Relaxed structures: Ti3Ir2NiGa2Al

In Ti3Ir2NiGa2Al, every Ir atom was replaced by Cu, Ru, Rh or Pd. Each began in the structure of Ti3Ir2NiGa2Al, and the atoms and the lattice relaxed within its symmetry.

Ti3Ir2NiGa2Al (Amm2), relaxed in PBEsol (VASP):
{"group": "Amm2", "cell": {"a": 2.977, "b": 12.31, "c": 7.061}, "sites": [["Al", "2b", 0.5, 0, 0.3503], ["Ga", "4e", 0.5, 0.1357, 0.75], ["Ir", "4e", 0.5, 0.1643, 0.1194], ["Ni", "2a", 0, 0, 0.6183], ["Ti", "2a", 0, 0, 0.9987], ["Ti", "4d", 0, 0.1948, 0.4246]]}

Ti3Cu2NiGa2Al (Amm2), relaxed in PBEsol (VASP):
{"group": "Amm2", "cell": {"a": 3.072, "b": 11.899, "c": 6.84}, "sites": [["Al", "2b", 0.5, 0, 0.3489], ["Cu", "4e", 0.5, 0.1646, 0.1179], ["Ga", "4e", 0.5, 0.1381, 0.7514], ["Ni", "2a", 0, 0, 0.6198], ["Ti", "2a", 0, 0, 0.9984], ["Ti", "4d", 0, 0.1948, 0.4249]]}

Ti3Ru2NiGa2Al (Amm2), relaxed in PBEsol (VASP):
{"group": "Amm2", "cell": {"a": 3.036, "b": 12.108, "c": 7.003}, "sites": [["Al", "2b", 0.5, 0, 0.6453], ["Ga", "4e", 0.5, 0.1347, 0.2516], ["Ni", "2a", 0, 0, 0.3816], ["Ru", "4e", 0.5, 0.1635, 0.8807], ["Ti", "2a", 0, 0, 0.9969], ["Ti", "4d", 0, 0.1987, 0.5781]]}

Ti3Rh2NiGa2Al (Amm2), relaxed in PBEsol (VASP):
{"group": "Amm2", "cell": {"a": 2.991, "b": 12.236, "c": 7.024}, "sites": [["Al", "2b", 0.5, 0, 0.3503], ["Ga", "4e", 0.5, 0.1363, 0.7503], ["Ni", "2a", 0, 0, 0.6186], ["Rh", "4e", 0.5, 0.1642, 0.1191], ["Ti", "2a", 0, 0, 0.9987], ["Ti", "4d", 0, 0.1952, 0.4245]]}

Ti3Pd2NiGa2Al (Amm2), relaxed in PBEsol (VASP):
{"group": "Amm2", "cell": {"a": 3.034, "b": 12.267, "c": 7.063}, "sites": [["Al", "2b", 0.5, 0, 0.3506], ["Ga", "4e", 0.5, 0.1366, 0.75], ["Ni", "2a", 0, 0, 0.6185], ["Pd", "4e", 0.5, 0.1639, 0.1182], ["Ti", "2a", 0, 0, 0.9893], ["Ti", "4d", 0, 0.191, 0.4303]]}
